Computed properties of Ru5NiCu4 (P3m1)

Ru5NiCu4 was built from Co5NiCu4 (P3m1; itself made from Co by substitution) by replacing Co by Ru.

We optimised the atoms and lattice with plane-wave PBEsol in our DFT code, keeping the symmetry. For comparison we relaxed it with the hybrid HSEsol (our DFT code) and the machine-learned potential SevenNet-0.

Computing times, on virtual CPUs of a shared AMD EPYC server
Method | k-points | One run
PBEsol (our DFT code) | 15×15×2 | 2.3 min on 2 CPUs
v2-sregTM (VASP) | 15×15×2 | not given
r2SCAN (our DFT code) | 15×15×2 | 3 min on 1 CPU
HSEsol (our DFT code) | 14×14×2 | 2.5 min on 16 CPUs
SevenNet-0 | n/a | under 1 s on 1 CPU
One run is the wall time to compute the 10-atom cell from scratch, at fixed geometry with those k-points, plus any analysis of its bands, orbitals and charges, which differs between methods.

HSEsol tends to make a metal's bands too wide and its moments too large, so a GGA is often nearer to measurement. HSEsol is HSE06's screened hybrid on PBEsol in place of PBE. The density of states is a broadened average over interpolated bands, and can be 20% or more from the value at the Fermi level itself. The spins were started parallel, and another order may lie lower.

The crystal is trigonal (P3m1). Its primitive cell in JSON:
{"lattice_angstrom": [[2.628, 0.0, 0.0], [-1.314, 2.2759, 0.0], [0.0, 0.0, 20.9336]], "species": ["Ru", "Ru", "Ru", "Ru", "Ru", "Ni", "Cu", "Cu", "Cu", "Cu"], "fractional": [[0.3333, 0.6667, 0.2479], [0.6667, 0.3333, 0.548], [0.6667, 0.3333, 0.7535], [0.3333, 0.6667, 0.8535], [0.6667, 0.3333, 0.954], [0.3333, 0.6667, 0.0514], [0.6667, 0.3333, 0.1462], [0.6667, 0.3333, 0.3496], [0.3333, 0.6667, 0.4462], [0.3333, 0.6667, 0.6498]]}

At 0 K, SevenNet-0 finds no imaginary vibration at the zone centre. In PBEsol it is unstable against its elements.

Property | PBEsol | HSEsol | SevenNet-0
Formation energy (eV/atom) | 0.195 | n/a | 0.199
Spin moment per atom (μB) | 0.01 | 0.38 | n/a
Volume per atom (Å³) | 12.52 | n/a | 13.05
Bulk modulus (GPa) | n/a | n/a | 180
Density of states at E_F (states/eV per atom) | 1.00 | 0.43 | n/a

It has no band gap in PBEsol, and the states at the Fermi level are mainly Ru d. It has none in HSEsol either. The hybrid HSE06 in our DFT code has no result, as its electronic state failed the program's own checks.